Relaxed structures: In2GeSiO7

Biaxial strain was applied to In2GeSiO7 in the (001) plane. Positive strain is tensile. Indices refer to the conventional cell of the ordered crystal (Cm). The atoms and the rest of the lattice relaxed, so that the only stress is the imposed one.

In2GeSiO7 (Cm), +1.2% biaxial strain in the (001) plane, relaxed in PBE (VASP):
{"group": "Cm", "cell": {"a": 6.802, "b": 8.97, "c": 4.84, "beta": 103.19}, "sites": [["Ge", "2a", 0.2253, 0, 0.403], ["In", "4b", 0.002, 0.3088, 0.9994], ["O", "2a", 0.0968, 0.5, 0.2973], ["O", "2a", 0.3919, 0, 0.7405], ["O", "2a", 0.4868, 0.5, 0.483], ["O", "4b", 0.2396, 0.1657, 0.209], ["O", "4b", 0.269, 0.3474, 0.7836], ["Si", "2a", 0.278, 0.5, 0.5924]]}

In2GeSiO7 (Cm), +2.4% biaxial strain in the (001) plane, relaxed in PBE (VASP):
{"group": "Cm", "cell": {"a": 6.882, "b": 9.076, "c": 4.79, "beta": 103.78}, "sites": [["Ge", "2a", 0.2205, 0, 0.4001], ["In", "4b", 0.0016, 0.3097, 0.9992], ["O", "2a", 0.0998, 0.5, 0.2953], ["O", "2a", 0.3934, 0, 0.7378], ["O", "2a", 0.4881, 0.5, 0.4893], ["O", "4b", 0.2367, 0.164, 0.2054], ["O", "4b", 0.2706, 0.3483, 0.7864], ["Si", "2a", 0.2802, 0.5, 0.5955]]}

In2GeSiO7 (Cm), +3.6% biaxial strain in the (001) plane, relaxed in PBE (VASP):
{"group": "Cm", "cell": {"a": 6.963, "b": 9.182, "c": 4.74, "beta": 104.34}, "sites": [["Ge", "2a", 0.2839, 0.5, 0.6031], ["In", "4b", 0.4987, 0.1894, 0.0008], ["O", "2a", 0.0111, 0, 0.5066], ["O", "2a", 0.1061, 0.5, 0.2643], ["O", "2a", 0.3977, 0, 0.7058], ["O", "4b", 0.2272, 0.1506, 0.2107], ["O", "4b", 0.266, 0.3374, 0.7979], ["Si", "2a", 0.2173, 0, 0.4015]]}

In2GeSiO7 (Cm), +3.6% biaxial strain in the (001) plane, other dimensions held, relaxed in PBE (VASP):
{"group": "Cm", "cell": {"a": 6.963, "b": 9.182, "c": 4.897, "beta": 102.98}, "sites": [["Ge", "2a", 0.2198, 0, 0.4023], ["In", "4b", 0.0018, 0.311, 0.9992], ["O", "2a", 0.1047, 0.5, 0.2975], ["O", "2a", 0.3918, 0, 0.7342], ["O", "2a", 0.4894, 0.5, 0.4943], ["O", "4b", 0.2347, 0.1618, 0.2032], ["O", "4b", 0.2705, 0.3495, 0.7858], ["Si", "2a", 0.2804, 0.5, 0.5953]]}
